Relaxed structures: In2PSb

Hydrostatic pressure was applied to In2PSb. The atoms and the lattice relaxed at each pressure.

In2PSb (R3m), at 1 GPa, relaxed in PBEsol (GPAW):
{"group": "R3m", "cell": {"a": 4.339, "c": 21.395}, "sites": [["In", "3a", 0, 0, 0.5076], ["In", "3a", 0, 0, 0.9931], ["P", "3a", 0, 0, 0.6257], ["Sb", "3a", 0, 0, 0.1235]]}

In2PSb (R3m), at 2 GPa, relaxed in PBEsol (GPAW):
{"group": "R3m", "cell": {"a": 4.313, "c": 21.284}, "sites": [["In", "3a", 0, 0, 0.5077], ["In", "3a", 0, 0, 0.993], ["P", "3a", 0, 0, 0.6259], ["Sb", "3a", 0, 0, 0.1234]]}

In2PSb (R3m), at 3 GPa, relaxed in PBEsol (GPAW):
{"group": "R3m", "cell": {"a": 4.29, "c": 21.183}, "sites": [["In", "3a", 0, 0, 0.007], ["In", "3a", 0, 0, 0.4922], ["P", "3a", 0, 0, 0.374], ["Sb", "3a", 0, 0, 0.8768]]}

In2PSb (R3m), at 4 GPa, relaxed in PBEsol (GPAW):
{"group": "R3m", "cell": {"a": 4.269, "c": 21.088}, "sites": [["In", "3a", 0, 0, 0.0071], ["In", "3a", 0, 0, 0.4921], ["P", "3a", 0, 0, 0.3739], ["Sb", "3a", 0, 0, 0.8769]]}
